Relaxed structures: Li2MnCl4

One point defect at a time was put into Li2MnCl4: Cl vacancy (5-fold site); Li-on-Mn antisite. The perfect cell has 28 atoms. Its lattice was held, and the atoms relaxed.

A neutral Cl vacancy (5-fold site) in Li2MnCl4 (Fmmm), 28-atom cell, spin-polarized, relaxed in PBE (VASP):
{"group": "Imm2", "cell": {"a": 7.267, "b": 14.531, "c": 10.477}, "sites": [["Cl", "2a", 0, 0, 0.7435], ["Cl", "2b", 0, 0.5, 0.2664], ["Cl", "2b", 0, 0.5, 0.7364], ["Cl", "4d", 0, 0.2399, 0.7599], ["Cl", "4d", 0, 0.2574, 0.2316], ["Cl", "8e", 0.2405, 0.1208, 0.4732], ["Cl", "8e", 0.2462, 0.1254, 0.0089], ["Li", "8e", 0.2261, 0.3601, 0.7426], ["Li", "8e", 0.247, 0.378, 0.2739], ["Mn", "2a", 0, 0, 0.5111], ["Mn", "2b", 0, 0.5, 0.5046], ["Mn", "4d", 0, 0.2599, 0.9978]]}

A neutral Li-on-Mn antisite in Li2MnCl4 (Fmmm), 28-atom cell, spin-polarized, relaxed in PBE (VASP):
{"group": "Immm", "cell": {"a": 7.267, "b": 10.477, "c": 14.531}, "sites": [["Cl", "4g", 0, 0.2708, 0], ["Cl", "4h", 0, 0.2651, 0.5], ["Cl", "8l", 0, 0.227, 0.2485], ["Cl", "8m", 0.2435, 0, 0.367], ["Cl", "8m", 0.2477, 0, 0.1246], ["Li", "2d", 0, 0.5, 0], ["Li", "16o", 0.2426, 0.2578, 0.1194], ["Mn", "2b", 0, 0.5, 0.5], ["Mn", "4i", 0, 0, 0.2499]]}
